Relaxed structures: Ni2SeTe

A uniaxial stress strained a sheet of Ni2SeTe along a shortest lattice vector. Positive strain is tensile. The atoms and the rest of the lattice relaxed, so that the only stress is the imposed one.

A sheet of Ni2SeTe, relaxed in PBEsol (GPAW):
4
Lattice="3.7368 0 0 -1.8684 3.2361 0 0 0 16.5209" pbc="T T F"
Te 0 2.157 6.551
Ni 0 0 7.69
Ni 0 2.157 9.097
Se 0 0 9.981

A sheet of Ni2SeTe, -1.2% uniaxial strain along a shortest lattice vector, relaxed in PBEsol (GPAW):
4
Lattice="3.691 0 0 -1.8455 3.2518 0 0 0 16.5209" pbc="T T F"
Te 0 2.158 6.542
Ni 0 0.008 7.693
Ni 0 2.16 9.095
Se 0 0.009 9.988

A sheet of Ni2SeTe, +1.2% uniaxial strain along a shortest lattice vector, relaxed in PBEsol (GPAW):
4
Lattice="3.7807 0 0 -1.8903 3.2211 0 0 0 16.5209" pbc="T T F"
Te 0 2.157 6.56
Ni 1.89 3.214 7.687
Ni 0 2.154 9.099
Se 1.89 3.212 9.974

A sheet of Ni2SeTe, +2.4% uniaxial strain along a shortest lattice vector, relaxed in PBEsol (GPAW):
4
Lattice="3.8255 0 0 -1.9127 3.2057 0 0 0 16.5209" pbc="T T F"
Te 0 2.157 6.568
Ni 1.913 3.192 7.683
Ni 0 2.15 9.101
Se 1.913 3.187 9.966

A sheet of Ni2SeTe, +2.4% uniaxial strain along a shortest lattice vector, other dimensions held, relaxed in PBEsol (GPAW):
4
Lattice="3.8255 0 0 -1.9127 3.2353 0 0 0 16.5209" pbc="T T F"
Te 0 2.171 6.578
Ni 1.913 3.225 7.679
Ni 0 2.167 9.103
Se 1.913 3.222 9.958
